Computed properties of Y2NS (R3m)

Y2NS was built from Sc2NS (R3m) by replacing Sc by Y.

The geometry is from r2SCAN (500 eV cutoff) under symmetry constraints. Values from the hybrid HSE06 follow a separate relaxation.

Computing times, on virtual CPUs of a shared AMD EPYC server
Method | k-points | One run
r2SCAN | 13×13×13 | 47 s on 1 CPU
r2SCAN+SOC | 13×13×13 | 76 s on 2 CPUs
HSE06 | 11×11×11 | 44 s on 8 CPUs
One run is the wall time to compute the 4-atom cell from scratch, at fixed geometry with those k-points, plus any analysis of its bands, orbitals and charges, which differs between methods.

The formation energy's elemental references include the S8 molecule. The plasma energy is the unscreened one, from the bands' slopes on the Fermi surface, which was sampled on a fine grid of its own, and not on the k-mesh. It is not the plasmon's energy, which is shifted by transitions between bands. Among metals that have been measured, Drude fits to optical data mostly come within 10% of such values for simple and noble metals. They are up to about 40% lower for transition metals and their compounds, and lower still for strongly correlated ones. The mean over directions is a root mean square, and can be far from the value in any one direction: here the values in the basal plane and along c differ by a factor of up to 2.1. The resistivity is only the part that phonons cause in a perfect, ordered crystal, by the Boltzmann equation with harmonic phonons and no thermal expansion. In tests, half of 74 compounds measured 1.1 to 2 times r2SCAN's value, or 1.2 to 2.1 times PBEsol's, in part from their defects. A quarter measured more, carbides often several times as much, and a few about a third less than was computed. The mean over directions is the inverse of the mean conductivity, and is near a polycrystal's value. HSE06 tends to make a metal's bands too wide and its moments too large, so a GGA is often nearer to measurement.

The crystal is trigonal (R3m). Its primitive cell in JSON:
{"lattice_angstrom": [[3.594, 0.0, 0.0], [-1.797, -3.1125, 0.0], [0.0, 2.075, -6.4125]], "species": ["N", "S", "Y", "Y"], "fractional": [[0.5947, 0.1894, 0.7841], [0.766, 0.532, 0.298], [0.0011, 0.0021, 0.0032], [0.1975, 0.3951, 0.5926]]}

At 0 K, r2SCAN finds no imaginary vibration in a supercell of 500 atoms.

Method | Formation energy (eV/atom) | Volume per atom (Å³) | Resistivity from phonons at 300 K (mean over directions), in μΩ cm | Drude plasma energy (mean over directions), in eV
r2SCAN | −2.068 | 17.93 | 58.7 | 3.29
HSE06 | −1.950 | 17.75 | n/a | n/a

It has no band gap in r2SCAN, and the states at the Fermi level are mainly Y d. It has none in HSE06 either. PBEsol in a DFT program disagrees on the resistivity from phonons at 300 K (mean over directions), giving 37.2 μΩ cm.